Relaxed structures: Pb2SSe

Biaxial strain was applied to Pb2SSe in the (10-10) plane. Positive strain is tensile. Indices refer to the conventional cell of the ordered crystal (R-3m). On the cubic axes of the simpler crystal in which S and Se aren't told apart, (10-10) is of the type {211}. The atoms and the rest of the lattice relaxed, so that the only stress is the imposed one.

Pb2SSe (R-3m), -1.2% biaxial strain in the (10-10) plane, relaxed in PBE (VASP):
{"group": "C2/m", "cell": {"a": 7.564, "b": 4.275, "c": 7.39, "beta": 109.47}, "sites": [["Pb", "4i", 0.2463, 0, 0.7403], ["S", "2d", 0, 0.5, 0.5], ["Se", "2a", 0, 0, 0]]}

Pb2SSe (R-3m), +1.2% biaxial strain in the (10-10) plane, relaxed in PBE (VASP):
{"group": "C2/m", "cell": {"a": 7.406, "b": 4.379, "c": 7.573, "beta": 109.55}, "sites": [["Pb", "4i", 0.2474, 0, 0.7406], ["S", "2d", 0, 0.5, 0.5], ["Se", "2a", 0, 0, 0]]}

Pb2SSe (R-3m), +2.4% biaxial strain in the (10-10) plane, relaxed in PBE (VASP):
{"group": "C2/m", "cell": {"a": 7.329, "b": 4.431, "c": 7.664, "beta": 109.58}, "sites": [["Pb", "4i", 0.2481, 0, 0.7408], ["S", "2d", 0, 0.5, 0.5], ["Se", "2a", 0, 0, 0]]}

Pb2SSe (R-3m), +2.4% biaxial strain in the (10-10) plane, other dimensions held, relaxed in PBE (VASP):
{"group": "C2/m", "cell": {"a": 7.494, "b": 4.431, "c": 7.641, "beta": 109.08}, "sites": [["Pb", "4i", 0.2477, 0, 0.7408], ["S", "2d", 0, 0.5, 0.5], ["Se", "2a", 0, 0, 0]]}
